Relaxed structures: TiVSi2

In TiVSi2, every Ti atom was replaced by Mo or Ta. Each began in the structure of TiVSi2, and the atoms and the lattice relaxed within its symmetry.

TiVSi2 (P2/m), relaxed in PBEsol (VASP):
{"group": "P2/m", "cell": {"a": 2.687, "b": 3.744, "c": 5.415, "beta": 101.27}, "sites": [["Si", "2n", 0.0082, 0.5, 0.2607], ["Ti", "1d", 0.5, 0, 0], ["V", "1g", 0.5, 0, 0.5]]}

TiVSi2 (P2/m), relaxed in TM (VASP):
{"group": "P2/m", "cell": {"a": 2.688, "b": 3.758, "c": 5.418, "beta": 100.92}, "sites": [["Si", "2n", 0.0079, 0.5, 0.2609], ["Ti", "1d", 0.5, 0, 0], ["V", "1g", 0.5, 0, 0.5]]}

MoVSi2 (P2/m), unstable to distortion according to a learned potential, relaxed in PBEsol (VASP):
{"group": "P2/m", "cell": {"a": 2.729, "b": 3.804, "c": 5.277, "beta": 102.27}, "sites": [["Mo", "1d", 0.5, 0, 0], ["Si", "2n", 0.2497, 0.5, 0.2579], ["V", "1c", 0, 0, 0.5]]}

MoVSi2 (P2/m), unstable to distortion according to a learned potential, relaxed in TM (VASP):
{"group": "P2/m", "cell": {"a": 2.722, "b": 3.793, "c": 5.34, "beta": 103.28}, "sites": [["Mo", "1d", 0.5, 0, 0], ["Si", "2n", 0.2531, 0.5, 0.2585], ["V", "1c", 0, 0, 0.5]]}

TaVSi2 (P2/m), unstable to distortion according to a learned potential, relaxed in PBEsol (VASP):
{"group": "P2/m", "cell": {"a": 2.795, "b": 3.744, "c": 5.536, "beta": 103.67}, "sites": [["Si", "2n", 0.2539, 0.5, 0.2689], ["Ta", "1d", 0.5, 0, 0], ["V", "1c", 0, 0, 0.5]]}

TaVSi2 (P2/m), unstable to distortion according to a learned potential, relaxed in TM (VASP):
{"group": "P2/m", "cell": {"a": 2.791, "b": 3.744, "c": 5.552, "beta": 104.02}, "sites": [["Si", "2n", 0.2555, 0.5, 0.2689], ["Ta", "1d", 0.5, 0, 0], ["V", "1c", 0, 0, 0.5]]}

MoVSi2 (P2/m), held on the lattice of TiVSi2, relaxed in r2SCAN (VASP):
{"group": "P2/m", "cell": {"a": 2.736, "b": 3.682, "c": 5.544, "beta": 101.72}, "sites": [["Mo", "1d", 0.5, 0, 0], ["Si", "2n", 0.0051, 0.5, 0.7378], ["V", "1g", 0.5, 0, 0.5]]}

MoVSi2 (P2/m), held on the lattice of TiVSi2, relaxed in PBEsol (VASP):
{"group": "P2/m", "cell": {"a": 2.687, "b": 3.744, "c": 5.415, "beta": 101.27}, "sites": [["Mo", "1d", 0.5, 0, 0], ["Si", "2n", 0.0017, 0.5, 0.7403], ["V", "1g", 0.5, 0, 0.5]]}

MoVSi2 (P2/m), held on the lattice of TiVSi2, relaxed in TM (VASP):
{"group": "P2/m", "cell": {"a": 2.687, "b": 3.758, "c": 5.419, "beta": 100.93}, "sites": [["Mo", "1d", 0.5, 0, 0], ["Si", "2n", 0.001, 0.5, 0.7404], ["V", "1g", 0.5, 0, 0.5]]}
